Relaxed structures: Ti4C2SbP

In Ti4C2SbP, every Sb atom was replaced by As or Sn. Each began in the structure of Ti4C2SbP, and the atoms and the lattice relaxed within its symmetry.

Ti4C2SbP (P-6m2), relaxed in r2SCAN-L (VASP):
{"group": "P-6m2", "cell": {"a": 3.216, "c": 12.305}, "sites": [["C", "2h", "1/3", "2/3", 0.2684], ["P", "1b", 0, 0, 0.5], ["Sb", "1e", "2/3", "1/3", 0], ["Ti", "2g", 0, 0, 0.1799], ["Ti", "2i", "2/3", "1/3", 0.3636]]}

Ti4C2SbP (P-6m2), relaxed in SCAN (VASP):
{"group": "P-6m2", "cell": {"a": 3.201, "c": 12.313}, "sites": [["C", "2h", "1/3", "2/3", 0.2686], ["P", "1b", 0, 0, 0.5], ["Sb", "1e", "2/3", "1/3", 0], ["Ti", "2g", 0, 0, 0.1799], ["Ti", "2i", "2/3", "1/3", 0.3637]]}

Ti4C2SbP (P-6m2), relaxed in optB88-vdW (CP2K):
{"group": "P-6m2", "cell": {"a": 3.223, "c": 12.394}, "sites": [["C", "2h", "1/3", "2/3", 0.269], ["P", "1b", 0, 0, 0.5], ["Sb", "1e", "2/3", "1/3", 0], ["Ti", "2g", 0, 0, 0.182], ["Ti", "2i", "2/3", "1/3", 0.3636]]}

Ti4C2AsP (P-6m2), relaxed in r2SCAN-L (VASP):
{"group": "P-6m2", "cell": {"a": 3.209, "c": 11.653}, "sites": [["As", "1e", "2/3", "1/3", 0], ["C", "2h", "1/3", "2/3", 0.2553], ["P", "1b", 0, 0, 0.5], ["Ti", "2g", 0, 0, 0.1584], ["Ti", "2i", "2/3", "1/3", 0.3558]]}

Ti4C2AsP (P-6m2), relaxed in SCAN (VASP):
{"group": "P-6m2", "cell": {"a": 3.186, "c": 11.695}, "sites": [["As", "1e", "2/3", "1/3", 0], ["C", "2h", "1/3", "2/3", 0.2555], ["P", "1b", 0, 0, 0.5], ["Ti", "2g", 0, 0, 0.1586], ["Ti", "2i", "2/3", "1/3", 0.3555]]}

Ti4C2SnP (P-6m2), relaxed in r2SCAN-L (VASP):
{"group": "P-6m2", "cell": {"a": 3.185, "c": 12.566}, "sites": [["C", "2h", "1/3", "2/3", 0.2717], ["P", "1b", 0, 0, 0.5], ["Sn", "1e", "2/3", "1/3", 0], ["Ti", "2g", 0, 0, 0.1846], ["Ti", "2i", "2/3", "1/3", 0.3655]]}

Ti4C2SnP (P-6m2), relaxed in SCAN (VASP):
{"group": "P-6m2", "cell": {"a": 3.172, "c": 12.55}, "sites": [["C", "2h", "1/3", "2/3", 0.2712], ["P", "1b", 0, 0, 0.5], ["Sn", "1e", "2/3", "1/3", 0], ["Ti", "2g", 0, 0, 0.1838], ["Ti", "2i", "2/3", "1/3", 0.3647]]}

Ti4C2SnP (P-6m2), relaxed in optB88-vdW (CP2K):
{"group": "P-6m2", "cell": {"a": 3.194, "c": 12.632}, "sites": [["C", "2h", "1/3", "2/3", 0.272], ["P", "1b", 0, 0, 0.5], ["Sn", "1e", "2/3", "1/3", 0], ["Ti", "2g", 0, 0, 0.1859], ["Ti", "2i", "2/3", "1/3", 0.3653]]}

Ti4C2AsP (P-6m2), held on the lattice of Ti4C2SbP, relaxed in r2SCAN (our DFT code):
{"group": "P-6m2", "cell": {"a": 3.208, "c": 12.326}, "sites": [["As", "1e", "2/3", "1/3", 0], ["C", "2h", "1/3", "2/3", 0.2571], ["P", "1b", 0, 0, 0.5], ["Ti", "2g", 0, 0, 0.1638], ["Ti", "2i", "2/3", "1/3", 0.3549]]}

Ti4C2AsP (P-6m2), held on the lattice of Ti4C2SbP, relaxed in PBEsol (our DFT code):
{"group": "P-6m2", "cell": {"a": 3.168, "c": 12.297}, "sites": [["As", "1e", "2/3", "1/3", 0], ["C", "2h", "1/3", "2/3", 0.2576], ["P", "1b", 0, 0, 0.5], ["Ti", "2g", 0, 0, 0.1646], ["Ti", "2i", "2/3", "1/3", 0.3545]]}

Ti4C2AsP (P-6m2), held on the lattice of Ti4C2SbP, relaxed in r2SCAN-L (VASP):
{"group": "P-6m2", "cell": {"a": 3.216, "c": 12.305}, "sites": [["As", "1e", "2/3", "1/3", 0], ["C", "2h", "1/3", "2/3", 0.2572], ["P", "1b", 0, 0, 0.5], ["Ti", "2g", 0, 0, 0.1637], ["Ti", "2i", "2/3", "1/3", 0.3554]]}

Ti4C2AsP (P-6m2), held on the lattice of Ti4C2SbP, relaxed in SCAN (VASP):
{"group": "P-6m2", "cell": {"a": 3.2, "c": 12.314}, "sites": [["As", "1e", "2/3", "1/3", 0], ["C", "2h", "1/3", "2/3", 0.2575], ["P", "1b", 0, 0, 0.5], ["Ti", "2g", 0, 0, 0.164], ["Ti", "2i", "2/3", "1/3", 0.3555]]}
